Relaxed structures: Hg2Zn2S3Se

In Hg2Zn2S3Se, one Zn atom in 12 (site 1 of 4) was replaced by Cd or In. All runs used one cell of 48 atoms, in which the atoms and the lattice relaxed.

Hg2Zn2S3Se (P3m1), relaxed in PBE (VASP):
{"group": "P3m1", "cell": {"a": 4.074, "c": 27.064}, "sites": [["Hg", "1a", 0, 0, 0.0048], ["Hg", "1a", 0, 0, 0.5025], ["Hg", "1b", "1/3", "2/3", 0.2584], ["Hg", "1b", "1/3", "2/3", 0.8728], ["S", "1a", 0, 0, 0.5976], ["S", "1b", "1/3", "2/3", 0.3532], ["S", "1b", "1/3", "2/3", 0.7101], ["S", "1b", "1/3", "2/3", 0.9659], ["S", "1c", "2/3", "1/3", 0.2201], ["S", "1c", "2/3", "1/3", 0.4649], ["Se", "1a", 0, 0, 0.1032], ["Se", "1c", "2/3", "1/3", 0.827], ["Zn", "1b", "1/3", "2/3", 0.6228], ["Zn", "1c", "2/3", "1/3", 0.1339], ["Zn", "1c", "2/3", "1/3", 0.3782], ["Zn", "1c", "2/3", "1/3", 0.735]]}

Cd substituting for Zn (site 1 of 4) in Hg2Zn2S3Se (P3m1), 1 in 12, relaxed in PBE (VASP):
{"group": "P31m", "cell": {"a": 7.085, "c": 27.112}, "sites": [["Cd", "1a", 0, 0, 0.2637], ["Hg", "3c", 0, 0.332, 0.9942], ["Hg", "3c", 0, 0.3326, 0.4989], ["Hg", "3c", 0, 0.6587, 0.1256], ["Hg", "3c", 0, 0.6663, 0.7418], ["S", "1a", 0, 0, 0.5361], ["S", "1a", 0, 0, 0.7793], ["S", "2b", "1/3", "2/3", 0.5357], ["S", "2b", "1/3", "2/3", 0.7795], ["S", "3c", 0, 0.3309, 0.4038], ["S", "3c", 0, 0.6479, 0.292], ["S", "3c", 0, 0.6648, 0.0325], ["S", "3c", 0, 0.6665, 0.6471], ["Se", "1a", 0, 0, 0.1658], ["Se", "2b", "1/3", "2/3", 0.173], ["Se", "3c", 0, 0.3329, 0.8958], ["Zn", "1a", 0, 0, 0.6226], ["Zn", "1a", 0, 0, 0.8654], ["Zn", "2b", "1/3", "2/3", 0.2655], ["Zn", "2b", "1/3", "2/3", 0.6222], ["Zn", "2b", "1/3", "2/3", 0.8657], ["Zn", "3c", 0, 0.6634, 0.3791]]}

In substituting for Zn (site 1 of 4) in Hg2Zn2S3Se (P3m1), 1 in 12, relaxed in PBE (VASP):
{"group": "P31m", "cell": {"a": 7.104, "c": 27.143}, "sites": [["Hg", "3c", 0, 0.3327, 0.5006], ["Hg", "3c", 0, 0.3336, 0.9935], ["Hg", "3c", 0, 0.6541, 0.1243], ["Hg", "3c", 0, 0.6664, 0.742], ["In", "1a", 0, 0, 0.2622], ["S", "1a", 0, 0, 0.5363], ["S", "1a", 0, 0, 0.7791], ["S", "2b", "1/3", "2/3", 0.5359], ["S", "2b", "1/3", "2/3", 0.7793], ["S", "3c", 0, 0.3311, 0.4042], ["S", "3c", 0, 0.6468, 0.2926], ["S", "3c", 0, 0.666, 0.0319], ["S", "3c", 0, 0.6665, 0.647], ["Se", "1a", 0, 0, 0.1653], ["Se", "2b", "1/3", "2/3", 0.1729], ["Se", "3c", 0, 0.333, 0.8954], ["Zn", "1a", 0, 0, 0.6232], ["Zn", "1a", 0, 0, 0.8651], ["Zn", "2b", "1/3", "2/3", 0.264], ["Zn", "2b", "1/3", "2/3", 0.6229], ["Zn", "2b", "1/3", "2/3", 0.8653], ["Zn", "3c", 0, 0.6639, 0.3809]]}
